Relaxed structures: ZnIn2S4

A uniaxial stress strained ZnIn2S4 along [111]. Positive strain is tensile. The atoms and the rest of the lattice relaxed, so that the only stress is the imposed one.

ZnIn2S4 (Fd-3m), relaxed in LDA (VASP):
{"group": "Fd-3m", "origin": 2, "cell": {"a": 10.495}, "sites": [["In", "16c", 0, 0, 0], ["S", "32e", 0.0036, 0.0036, 0.2465], ["Zn", "8b", 0.125, 0.125, 0.625]]}

ZnIn2S4 (Fd-3m), -1.6% uniaxial strain along [111], relaxed in LDA (VASP):
{"group": "R-3m", "cell": {"a": 7.454, "c": 17.886}, "sites": [["In", "3b", 0, 0, 0.5], ["In", "9e", 0, 0.5, 0], ["S", "6c", 0, 0, 0.2535], ["S", "18h", 0.0091, 0.5046, 0.2512], ["Zn", "6c", 0, 0, 0.124]]}

ZnIn2S4 (Fd-3m), -0.8% uniaxial strain along [111], relaxed in LDA (VASP):
{"group": "R-3m", "cell": {"a": 7.437, "c": 18.031}, "sites": [["In", "3b", 0, 0, 0.5], ["In", "9e", 0, 0.5, 0], ["S", "6c", 0, 0, 0.2535], ["S", "18h", 0.0093, 0.5046, 0.2512], ["Zn", "6c", 0, 0, 0.1245]]}

ZnIn2S4 (Fd-3m), +0.8% uniaxial strain along [111], relaxed in LDA (VASP):
{"group": "R-3m", "cell": {"a": 7.405, "c": 18.322}, "sites": [["In", "3a", 0, 0, 0], ["In", "9d", 0, 0.5, 0.5], ["S", "6c", 0, 0, 0.2464], ["S", "18h", 0.0097, 0.5048, 0.7512], ["Zn", "6c", 0, 0, 0.3746]]}

ZnIn2S4 (Fd-3m), +1.6% uniaxial strain along [111], relaxed in LDA (VASP):
{"group": "R-3m", "cell": {"a": 7.39, "c": 18.468}, "sites": [["In", "3b", 0, 0, 0.5], ["In", "9e", 0, 0.5, 0], ["S", "6c", 0, 0, 0.2537], ["S", "18h", 0.0099, 0.5049, 0.2511], ["Zn", "6c", 0, 0, 0.1258]]}

ZnIn2S4 (Fd-3m), +1.6% uniaxial strain along [111], other dimensions held, relaxed in LDA (VASP):
{"group": "R-3m", "cell": {"a": 7.421, "c": 18.468}, "sites": [["In", "3b", 0, 0, 0.5], ["In", "9e", 0, 0.5, 0], ["S", "6c", 0, 0, 0.2538], ["S", "18h", 0.0102, 0.5051, 0.2512], ["Zn", "6c", 0, 0, 0.1256]]}
